Relaxed structures: W2SnS5Te

In W2SnS5Te, every Sn atom was replaced by Ti, Zr or Hf. Each began in the structure of W2SnS5Te, and the atoms and the lattice relaxed within its symmetry.

W2SnS5Te (Cm), relaxed in rev-vdW-DF2 (VASP):
{"group": "Cm", "cell": {"a": 16.727, "b": 3.353, "c": 7.201, "beta": 107.09}, "sites": [["S", "2a", 0.1034, 0.5, 0.9719], ["S", "2a", 0.1553, 0, 0.5687], ["S", "2a", 0.3538, 0.5, 0.9364], ["S", "2a", 0.4723, 0.5, 0.6666], ["S", "2a", 0.4918, 0, 0.2592], ["Sn", "2a", 0.3543, 0, 0.6619], ["Te", "2a", 0.2608, 0, 0.2496], ["W", "2a", 0.0067, 0, 0.0232], ["W", "2a", 0.1391, 0.5, 0.3192]]}

W2SnS5Te (Cm), relaxed in r2SCAN+D3(BJ) (VASP):
{"group": "Cm", "cell": {"a": 17.209, "b": 3.339, "c": 7.147, "beta": 108.81}, "sites": [["S", "2a", 0.0066, 0.5, 0.7447], ["S", "2a", 0.0296, 0, 0.344], ["S", "2a", 0.1456, 0, 0.0783], ["S", "2a", 0.3465, 0.5, 0.4248], ["S", "2a", 0.3982, 0, 0.0253], ["Sn", "2a", 0.1383, 0.5, 0.3367], ["Te", "2a", 0.2436, 0.5, 0.7368], ["W", "2a", 0.3626, 0, 0.6748], ["W", "2a", 0.4917, 0.5, 0.978]]}

W2TiS5Te (Cm), relaxed in rev-vdW-DF2 (VASP):
{"group": "Cm", "cell": {"a": 15.897, "b": 3.275, "c": 7.362, "beta": 112.18}, "sites": [["S", "2a", 0.0032, 0.5, 0.7466], ["S", "2a", 0.054, 0, 0.345], ["S", "2a", 0.1632, 0, 0.0788], ["S", "2a", 0.3282, 0.5, 0.4294], ["S", "2a", 0.3963, 0, 0.0363], ["Te", "2a", 0.2139, 0.5, 0.7204], ["Ti", "2a", 0.1601, 0.5, 0.3131], ["W", "2a", 0.3451, 0, 0.6862], ["W", "2a", 0.4986, 0.5, 0.9877]]}

W2TiS5Te (Cm), relaxed in r2SCAN+D3(BJ) (VASP):
{"group": "Cm", "cell": {"a": 15.947, "b": 3.275, "c": 7.391, "beta": 112.38}, "sites": [["S", "2a", 0.103, 0.5, 0.9659], ["S", "2a", 0.1724, 0, 0.568], ["S", "2a", 0.3376, 0.5, 0.9197], ["S", "2a", 0.4459, 0.5, 0.6573], ["S", "2a", 0.4972, 0, 0.251], ["Te", "2a", 0.2848, 0, 0.2815], ["Ti", "2a", 0.3409, 0, 0.6879], ["W", "2a", 0.0015, 0, 0.0125], ["W", "2a", 0.1541, 0.5, 0.3126]]}

W2TiS5Te (Cm), relaxed in vdW-DF2 (SIESTA):
{"group": "Cm", "cell": {"a": 16.728, "b": 3.413, "c": 7.745, "beta": 113.14}, "sites": [["S", "2a", 0.1009, 0.5, 0.9705], ["S", "2a", 0.1741, 0, 0.5646], ["S", "2a", 0.3394, 0.5, 0.9159], ["S", "2a", 0.4443, 0.5, 0.6618], ["S", "2a", 0.499, 0, 0.2475], ["Te", "2a", 0.2835, 0, 0.2823], ["Ti", "2a", 0.341, 0, 0.6883], ["W", "2a", 0.0014, 0, 0.0125], ["W", "2a", 0.1538, 0.5, 0.3131]]}

W2ZrS5Te (Cm), relaxed in rev-vdW-DF2 (VASP):
{"group": "Cm", "cell": {"a": 15.961, "b": 3.341, "c": 7.565, "beta": 111.54}, "sites": [["S", "2a", 0.004, 0.5, 0.7547], ["S", "2a", 0.0455, 0, 0.3338], ["S", "2a", 0.161, 0, 0.0658], ["S", "2a", 0.336, 0.5, 0.4457], ["S", "2a", 0.3953, 0, 0.0291], ["Te", "2a", 0.2163, 0.5, 0.7258], ["W", "2a", 0.3463, 0, 0.6902], ["W", "2a", 0.4968, 0.5, 0.9846], ["Zr", "2a", 0.1613, 0.5, 0.3138]]}

W2ZrS5Te (Cm), relaxed in r2SCAN+D3(BJ) (VASP):
{"group": "Cm", "cell": {"a": 16.036, "b": 3.343, "c": 7.603, "beta": 111.83}, "sites": [["S", "2a", 0.1038, 0.5, 0.9729], ["S", "2a", 0.1649, 0, 0.5516], ["S", "2a", 0.34, 0.5, 0.9325], ["S", "2a", 0.4541, 0.5, 0.669], ["S", "2a", 0.4966, 0, 0.2432], ["Te", "2a", 0.2822, 0, 0.276], ["W", "2a", 0.0035, 0, 0.016], ["W", "2a", 0.1529, 0.5, 0.308], ["Zr", "2a", 0.3395, 0, 0.6872]]}

W2ZrS5Te (Cm), relaxed in vdW-DF2 (SIESTA):
{"group": "Cm", "cell": {"a": 16.694, "b": 3.481, "c": 7.965, "beta": 112.45}, "sites": [["S", "2a", 0.1028, 0.5, 0.978], ["S", "2a", 0.1664, 0, 0.5489], ["S", "2a", 0.3402, 0.5, 0.9258], ["S", "2a", 0.4525, 0.5, 0.6733], ["S", "2a", 0.4974, 0, 0.2393], ["Te", "2a", 0.2826, 0, 0.2792], ["W", "2a", 0.0033, 0, 0.016], ["W", "2a", 0.1525, 0.5, 0.3086], ["Zr", "2a", 0.3397, 0, 0.6874]]}

W2HfS5Te (Cm), relaxed in rev-vdW-DF2 (VASP):
{"group": "Cm", "cell": {"a": 15.963, "b": 3.33, "c": 7.57, "beta": 111.91}, "sites": [["Hf", "2a", 0.3385, 0, 0.6861], ["S", "2a", 0.1046, 0.5, 0.9706], ["S", "2a", 0.1655, 0, 0.5563], ["S", "2a", 0.338, 0.5, 0.9305], ["S", "2a", 0.4527, 0.5, 0.6653], ["S", "2a", 0.4962, 0, 0.246], ["Te", "2a", 0.2844, 0, 0.2759], ["W", "2a", 0.0033, 0, 0.0159], ["W", "2a", 0.1541, 0.5, 0.3099]]}

W2HfS5Te (Cm), relaxed in r2SCAN+D3(BJ) (VASP):
{"group": "Cm", "cell": {"a": 16.034, "b": 3.33, "c": 7.604, "beta": 112.22}, "sites": [["Hf", "2a", 0.3395, 0, 0.6873], ["S", "2a", 0.1037, 0.5, 0.9725], ["S", "2a", 0.1668, 0, 0.5541], ["S", "2a", 0.3388, 0.5, 0.9282], ["S", "2a", 0.4519, 0.5, 0.6676], ["S", "2a", 0.4969, 0, 0.2441], ["Te", "2a", 0.283, 0, 0.278], ["W", "2a", 0.0035, 0, 0.0164], ["W", "2a", 0.1534, 0.5, 0.3083]]}

W2HfS5Te (Cm), relaxed in vdW-DF2 (SIESTA):
{"group": "Cm", "cell": {"a": 16.679, "b": 3.465, "c": 7.964, "beta": 112.77}, "sites": [["Hf", "2a", 0.1607, 0.5, 0.3121], ["S", "2a", 0.0023, 0.5, 0.7595], ["S", "2a", 0.0498, 0, 0.3279], ["S", "2a", 0.161, 0, 0.0777], ["S", "2a", 0.3317, 0.5, 0.4491], ["S", "2a", 0.3972, 0, 0.023], ["Te", "2a", 0.2164, 0.5, 0.7189], ["W", "2a", 0.347, 0, 0.6921], ["W", "2a", 0.4965, 0.5, 0.9831]]}
